Trigonal Ta2VCN2 from first principles

Ta2VCN2 was modelled from Ta2NbCN2 (P3m1; itself made from TaN by substitution) by replacing Nb by V.

Method
VASP relaxed the cell in PBEsol, with PBE PAW potentials (C, N, V_sv, Ta_pv), a 520 eV cutoff, Gaussian smearing of 0.1 eV. A copy was also relaxed with the machine-learned potential SevenNet-l3i5.

Computing times, on virtual CPUs of a shared server
Method | k-points | One run
PBEsol (VASP) | 14×14×4 | 1.8 min on 1 CPU
MS2 (VASP) | 14×14×4 | 6.2 min on 1 CPU
SevenNet-l3i5 | n/a | under 1 s on 1 CPU
One run is the wall time to compute the 6-atom cell from scratch, at fixed geometry with those k-points, plus any analysis of its bands, orbitals and charges, which differs between methods.

The formation energy's elemental references include diamond-cubic C. The plasma energy is the unscreened one, from the bands' slopes on the Fermi surface, which was sampled on a fine grid of its own, and not on the k-mesh. It is not the plasmon's energy, which is shifted by transitions between bands. Among metals that have been measured, Drude fits to optical data mostly come within 10% of such values for simple and noble metals. They are up to about 40% lower for transition metals and their compounds, and lower still for strongly correlated ones. The mean over directions is a root mean square, and can be far from the value in any one direction: here the values in the basal plane and along c differ by a factor of up to 3.6. Spin-orbit coupling can matter with Ta: in tests on metals with 5d elements, it lowered the plasma energy by 5% typically and 17% at most. The product ρλ of resistivity and mean free path follows from the Fermi surface alone, which was sampled on a fine grid of its own, and not on the k-mesh. It assumes one mean free path λ for all electrons, and gives neither ρ nor λ by itself. The smaller it is, the less resistivity a thin film's or wire's surfaces add. As a guide to real films it is rough: among metals that have been measured, fits to resistivity against thickness match it for some, and are larger for most, at times tenfold. The mean over directions is a harmonic one, and can be far from the value in any one direction: here the values in the basal plane and along c differ more than tenfold. Spin-orbit coupling can matter with Ta: in tests on W and Pt, it raised ρλ by 10 to 25%.

Structure
The crystal is trigonal (P3m1). Its primitive cell in POSCAR format:
Ta2VCN2
1.0
2.9044 0 0
-1.4522 2.5153 0
0 0 8.3492
C N V Ta
1 2 1 2
Direct
0 0 0.3465
0 0 0.9968
0 0 0.659
0.3333 0.6667 0.4981
0.3333 0.6667 0.1736
0.3333 0.6667 0.8261

Stability
At 0 K, SevenNet-l3i5 finds no imaginary vibration in a supercell of 24 atoms.

Properties
Property | Method and value
Formation energy (eV/atom) | PBEsol gives −0.969, SevenNet-l3i5 gives −0.761
Volume per atom (Å³) | PBEsol gives 10.17, SevenNet-l3i5 gives 10.38
Drude plasma energy (mean over directions), in eV | PBEsol gives 3.68
Resistivity times mean free path, ρλ (mean over directions), in 10⁻¹⁶ Ω m² | PBEsol gives 12.9

It has no band gap in PBEsol, and the states at the Fermi level are mainly V d and Ta d.